Relaxed structures: HfTiO4

Shear strain was applied to HfTiO4 between [100] and [001]. The strain is the decrease of the right angle between them, in hundredths of a radian. Indices refer to the conventional cell of the ordered crystal (Pmmm). On the tetragonal axes of the simpler crystal in which Ti and Hf aren't told apart, [001] is of the type <110> and [100] is of the type <001>. Only the atoms relaxed in the strained cells.

HfTiO4 (Pmmm), unstable to distortion according to a learned potential, relaxed in PBEsol (VASP):
{"group": "Pmmm", "cell": {"a": 3.087, "b": 6.638, "c": 6.677}, "sites": [["Hf", "1b", 0.5, 0, 0], ["Hf", "1c", 0, 0, 0.5], ["O", "2o", 0.5, 0.3137, 0], ["O", "2p", 0.5, 0.205, 0.5], ["O", "2q", 0, 0, 0.1966], ["O", "2r", 0, 0.5, 0.3057], ["Ti", "1e", 0, 0.5, 0], ["Ti", "1h", 0.5, 0.5, 0.5]]}

HfTiO4 (Pmmm), +2.25% shear strain between [100] and [001], relaxed in PBEsol (VASP):
{"group": "P2/m", "cell": {"a": 3.087, "b": 6.638, "c": 6.678, "beta": 91.29}, "sites": [["Hf", "1c", 0, 0, 0.5], ["Hf", "1d", 0.5, 0, 0], ["O", "2j", 0.5, 0.3137, 0], ["O", "2l", 0.5, 0.205, 0.5], ["O", "2m", 0.0075, 0, 0.1966], ["O", "2n", 0.0018, 0.5, 0.6943], ["Ti", "1b", 0, 0.5, 0], ["Ti", "1h", 0.5, 0.5, 0.5]]}

HfTiO4 (Pmmm), +4.5% shear strain between [100] and [001], relaxed in PBEsol (VASP):
{"group": "P2/m", "cell": {"a": 3.087, "b": 6.638, "c": 6.679, "beta": 92.58}, "sites": [["Hf", "1c", 0, 0, 0.5], ["Hf", "1d", 0.5, 0, 0], ["O", "2j", 0.5, 0.3136, 0], ["O", "2l", 0.5, 0.2051, 0.5], ["O", "2m", 0.0149, 0, 0.1968], ["O", "2n", 0.0036, 0.5, 0.6945], ["Ti", "1b", 0, 0.5, 0], ["Ti", "1h", 0.5, 0.5, 0.5]]}

HfTiO4 (Pmmm), +6.75% shear strain between [100] and [001], relaxed in PBEsol (VASP):
{"group": "P2/m", "cell": {"a": 3.088, "b": 6.638, "c": 6.681, "beta": 93.87}, "sites": [["Hf", "1c", 0, 0, 0.5], ["Hf", "1d", 0.5, 0, 0], ["O", "2j", 0.5, 0.3135, 0], ["O", "2l", 0.5, 0.2052, 0.5], ["O", "2m", 0.0225, 0, 0.197], ["O", "2n", 0.0055, 0.5, 0.6949], ["Ti", "1b", 0, 0.5, 0], ["Ti", "1h", 0.5, 0.5, 0.5]]}
